Orthorhombic RbKMn2F10 from first principles

The starting structure is that of RbCrF5 (Pmc21), with Cr replaced by Mn, and the Rb on one of its sites replaced by K.

Method
VASP relaxed the atoms and the lattice in PBE+U, with PBE PAW potentials (F, K_sv, Mn_pv, Rb_sv), a 520 eV cutoff, Gaussian smearing of 0.05 eV, U = 3.9 eV on Mn d and 4×3×2 k-points along the computed cell's own vectors. r2SCAN was run once at that geometry, with no U, from the same starting spins. The spins are collinear and spin–orbit coupling is left out, so no moment has an orbital part. An atom's moment is the part within a sphere round it, so the atoms' moments needn't add up to the cell's. In a test, such moments on V to Ni lay typically 0.2 to 0.4 μB from measured ordered moments. In a test, a search of spin orders like the one below ended with antiparallel spins for three in four known antiferromagnets, and with parallel ones for seven in eight ferromagnets.

Computing times, on virtual CPUs of a shared server
Method | k-points | Work | Runs | Total CPU time
PBE+U (VASP) | 4×3×2 | 1 cell of 28 atoms, relaxed | 4 | 3.4 h
r2SCAN (VASP) | 4×3×2 | 1 cell of 28 atoms, fixed geometry | 1 | 2.1 h
A total includes any relaxation, mostly from another method's geometry, and further runs for band edges, spin states, other properties or references, whose cells and meshes can differ.

The PBE+U formation energy is against the pure elements, each relaxed by the same method but with no U on Mn. It includes the fitted corrections of Wang et al. (2021) that the Materials Project uses: −0.462 eV for each F and −1.668 eV for each Mn. In a test on known compounds, such values lay typically 0.05 eV per atom from measured enthalpies, and over 0.18 in one case of ten. It doesn't show whether the crystal is stable against other compounds.

Results
Net spin moment of the 28-atom cell: PBE+U gives 12.00 μB, r2SCAN gives 12.00 μB
Formation energy: PBE+U gives −2.774 eV/atom
Volume: PBE+U gives 16.01 Å³ per atom

In PBE+U the state given has parallel spins, and a gap at the computed k-points. Its spins started with sizes of 5 μB on Mn. The crystal was first relaxed from a start with parallel spins, and two other patterns of signs were then tried at that geometry. The first state is the one given. The nearest other had antiparallel spins that cancel, and lay within 1 meV per atom of Mn of it, above or below. So small a difference leaves the true order open. The relaxation kept the symmetry of the atoms and their starting spins. Any distortions of under 0.02 Å were then averaged out.

Structure
The crystal is orthorhombic, Pmc21 (No. 26), with a = 5.423 Å, b = 7.814 Å, c = 10.578 Å. These and the sites are of the conventional cell, and the computed one has 28 atoms.

Element | Site | Position | Spin moment in PBE+U (μB) | Spin moment in r2SCAN (μB)
F | 4c | 0.2623, 0.4673, 0.4341 | −0.01 | 0.02
F | 4c | 0.2498, 0.6793, 0.2387 | −0.02 | 0.01
F | 4c | 0.2355, 0.0205, 0.2243 | −0.01 | 0.02
F | 2b | 1/2, 0.2474, 0.9519 | 0.02 | 0.05
F | 2b | 1/2, 0.3971, 0.2305 | 0.00 | 0.03
F | 2a | 0, 0.1698, 0.5661 | 0.01 | 0.04
F | 2a | 0, 0.1323, 0.9069 | 0.02 | 0.05
K | 2a | 0, 0.3393, 0.1161 | 0.00 | 0.00
Mn | 2a | 0, 0.1408, 0.7361 | 2.96 | 2.80
Mn | 2b | 1/2, 0.5717, 0.3454 | 2.96 | 2.80
Rb | 2b | 1/2, 0.1141, 0.4645 | 0.00 | 0.00